Computed properties of LiCuBr2 (Pmn21)

This crystal was built from LiCuCl2 (Pmn21; itself made from CuCl by substitution) by replacing Cl by Br.

We optimised the atoms and lattice with plane-wave PBEsol in VASP, keeping the symmetry. We then ran the hybrid HSEsol (VASP) and r2SCAN (GPAW) on the result. For comparison we relaxed it with the machine-learned potential PET-OMAD-S.

The formation energy's elemental references include the Br2 molecule.

{"space_group": "Pmn21 (No. 31)", "abc_angstrom": [4.025, 6.96, 6.578], "angles": [90, 90, 90], "sites": [["Li", "2a", 0, 0.4096, 0.6262], ["Br", "2a", 0, 0.4126, 0.0057], ["Br", "2a", 0, 0.0696, 0.4931], ["Cu", "2a", 0, 0.0824, 0.1249]]}

Li has 4 Br at 2.49 to 2.52 Å; Cu has 4 Br at 2.42 to 2.43 Å.

Property | Method and value
Band gap (eV) | PBEsol gives 1.41, HSEsol gives 3.06, r2SCAN gives 1.90
Formation energy (eV/atom) | PBEsol gives −0.994, PET-OMAD-S gives −0.972
Volume per atom (Å³) | PBEsol gives 23.03, PET-OMAD-S gives 23.01
Mean static permittivity | PBEsol gives 5.8
Bulk modulus (GPa) | PET-OMAD-S gives 33
Mean electronic permittivity | PBEsol gives 4.07
Highest TO phonon at Γ (cm⁻¹) | PBEsol gives 338, PET-OMAD-S gives 334

In PBEsol the gap is direct; the valence edge is mainly Cu d and Br p; the conduction edge is mainly Cu s and Br s.

At 0 K, PBEsol finds no imaginary vibration at the zone centre.

Computing times, on virtual CPUs of a shared server
Method | k-points | One run
PBEsol (VASP) | 6×4×4 | not given
r2SCAN (GPAW) | 6×4×4 | 4.2 min on 4 CPUs
HSEsol (VASP) | 4×2×2 | not given
PET-OMAD-S | n/a | under 1 s on 1 CPU
One run is the wall time to compute the 8-atom cell from scratch, at fixed geometry with those k-points, plus any analysis of its bands, orbitals and charges, which differs between methods.